Relaxed structures: CsLaTe2

The amount of Bi in CsLaTe2 was varied, by putting it in place of one Te atom in cells of 32 and 8 atoms. In each cell the atoms and the lattice relaxed.

Bi substituting for Te in CsLaTe2 (P63/mmc), 6.25% Bi, spin-polarized, relaxed in r2SCAN:
{"group": "P3m1", "cell": {"a": 9.513, "c": 17.958}, "sites": [["Bi", "1a", 0, 0, 0.6032], ["Cs", "1a", 0, 0, 0.2497], ["Cs", "1c", "2/3", "1/3", 0.7493], ["Cs", "3d", 0.001, 0.5005, 0.2489], ["Cs", "3d", 0.1696, 0.3392, 0.7525], ["La", "1b", "1/3", "2/3", 0.0007], ["La", "1b", "1/3", "2/3", 0.4998], ["La", "3d", 0.333, 0.1665, 0.0005], ["La", "3d", 0.3344, 0.1672, 0.4975], ["Te", "1a", 0, 0, 0.9024], ["Te", "1c", "2/3", "1/3", 0.0987], ["Te", "1c", "2/3", "1/3", 0.3997], ["Te", "3d", 0.1667, 0.3334, 0.0986], ["Te", "3d", 0.1672, 0.3344, 0.4005], ["Te", "3d", 0.5002, 0.0003, 0.5976], ["Te", "3d", 0.5003, 0.0006, 0.9028]]}

Bi substituting for Te in CsLaTe2 (P63/mmc), 6.25% Bi, spin-polarized, relaxed in PBEsol:
{"group": "P3m1", "cell": {"a": 9.346, "c": 17.634}, "sites": [["Bi", "1a", 0, 0, 0.6035], ["Cs", "1a", 0, 0, 0.2497], ["Cs", "1c", "2/3", "1/3", 0.7494], ["Cs", "3d", 0.001, 0.5005, 0.2488], ["Cs", "3d", 0.1694, 0.3388, 0.7525], ["La", "1b", "1/3", "2/3", 0.0006], ["La", "1b", "1/3", "2/3", 0.4998], ["La", "3d", 0.333, 0.1665, 0.0005], ["La", "3d", 0.334, 0.167, 0.4976], ["Te", "1a", 0, 0, 0.9015], ["Te", "1c", "2/3", "1/3", 0.0995], ["Te", "1c", "2/3", "1/3", 0.3992], ["Te", "3d", 0.1667, 0.3334, 0.0995], ["Te", "3d", 0.1673, 0.3345, 0.3995], ["Te", "3d", 0.5001, 0.0003, 0.5987], ["Te", "3d", 0.5003, 0.0006, 0.9019]]}

Bi substituting for Te in CsLaTe2 (P63/mmc), 25% Bi, relaxed in r2SCAN:
8
Lattice="4.6867 0 0 -2.3433 4.0588 0 0 0 18.5353" pbc="T T T"
La 0 0 0.048
Te 2.343 1.353 1.85
Cs 0 2.706 4.552
Te 2.343 1.353 7.306
La 0 0 9.077
Bi 0 2.706 11.185
Cs 2.343 1.353 14.058
Te 0 2.706 16.797

Bi substituting for Te in CsLaTe2 (P63/mmc), 25% Bi, relaxed in PBEsol:
8
Lattice="4.5933 0 0 -2.2966 3.9779 0 0 0 18.2451" pbc="T T T"
La 0 0 0.048
Te 2.297 1.326 1.84
Cs 0 2.652 4.479
Te 2.297 1.326 7.171
La 0 0 8.933
Bi 0 2.652 11.029
Cs 2.297 1.326 13.844
Te 0 2.652 16.514
